IrPtNi6Si8 (Pm)

This crystal was derived from CoPtNi6Si8 (Pm; itself made from NiSi by substitution) by replacing Co by Ir.

PBEsol: plane-wave DFT (our DFT code), gave the structure
MACE-MPA-0: machine-learned potential, relaxed for itself

Computing times, on virtual CPUs of a shared Intel Xeon (Granite Rapids) server
Method | k-points | One run
PBEsol (our DFT code) | 6×9×3 | 4.5 min on 1 CPU
r2SCAN (VASP) | 6×9×3 | not given
MACE-MPA-0 | n/a | under 1 s on 1 CPU
One run is the wall time to compute the 16-atom cell from scratch, at fixed geometry with those k-points, plus any analysis of its bands, orbitals and charges, which differs between methods.

The density of states is a broadened average over interpolated bands, and can be 20% or more from the value at the Fermi level itself. The properties listed below are for a state with no moment on Ni.

The crystal is monoclinic (Pm). Its primitive cell in POSCAR format:
IrPtNi6Si8
1.0
5.1944 0 0.0065
0 3.3897 0
0.0137 0 11.399
Si Ir Ni Pt
8 1 6 1
Direct
0.8133 0.5 0.2995
0.19 0 0.2161
0.3191 0.5 0.4551
0.6628 0 0.0372
0.824 0.5 0.7942
0.1732 0 0.7104
0.3244 0.5 0.9516
0.6851 0 0.5362
0.4934 0.5 0.6553
0.5123 0 0.3453
0.4947 0.5 0.1584
0.0118 0 0.4043
0.5052 0 0.8476
0.0035 0 0.9018
0.9931 0.5 0.5929
0.994 0.5 0.0941

Formation energy (eV/atom): PBEsol gives −0.624, MACE-MPA-0 gives −0.546
Volume per atom (Å³): PBEsol gives 12.54, MACE-MPA-0 gives 12.84
Bulk modulus (GPa): MACE-MPA-0 gives 168
Density of states within 0.4 eV of E_F (states/eV per atom): PBEsol gives 0.28

It has no band gap in PBEsol, and the states at the Fermi level are mainly Ni d and Si p. The tight-binding model GFN1-xTB disagrees on the volume per atom, giving 14.40 Å³.

At 0 K, MACE-MPA-0 finds no imaginary vibration in a supercell of 64 atoms.